Computed properties of Ge7S6Se (R-3)

Ge7S6Se was modelled from Pb7S6Se (R-3; itself made from PbS by substitution) by replacing Pb by Ge.

VASP relaxed the cell in r2SCAN, with PBE PAW potentials (S, Ge_d, Se), a 500 eV cutoff, Gaussian smearing of 0.02 eV. That geometry also served for the hybrid HSE06 (VASP). A copy was also relaxed with PBEsol (VASP) and the machine-learned potential PET-MAD-S 1.6.

Computing times, on virtual CPUs of a shared Intel Xeon server
Method | k-points | One run
r2SCAN (VASP) | 4×4×4 | 4.6 min on 2 CPUs
PBEsol (VASP) | 4×4×4 | 3.6 min on 1 CPU
mBEEF (VASP) | 4×4×4 | 6.4 min on 2 CPUs
HSE06 (VASP) | 2×2×2 | 2.3 min on 8 CPUs
PET-MAD-S 1.6 | n/a | under 1 s on 1 CPU
One run is the wall time to compute the 14-atom cell from scratch, at fixed geometry with those k-points, plus any analysis of its bands, orbitals and charges, which differs between methods.

A machine-learned potential finds that this structure, once disturbed, distorts and gains at least 20 meV per atom. The formation energy's elemental references include the S8 molecule.

Trigonal, R-3 (No. 148, hexagonal axes), with a = 10.245 Å, c = 9.568 Å
S 18f (0.1817, 0.2246, 0.174)
Se 3b (0, 0, 1/2)
Ge 18f (0.2264, 0.0424, 0.314), 3a (0, 0, 0)

At 0 K, PET-MAD-S 1.6 finds no imaginary vibration at the zone centre.

Method | Band gap (eV) | Formation energy (eV/atom) | Volume per atom (Å³) | Bulk modulus (GPa)
r2SCAN | 0.19 | −0.145 | 20.71 | n/a
HSE06 | 0.46 | n/a | n/a | n/a
PBEsol | 0.00 | −0.264 | 19.34 | n/a
PET-MAD-S 1.6 | n/a | −0.174 | 21.35 | 25

The r2SCAN gap is so narrow that the bands may be crossed or inverted.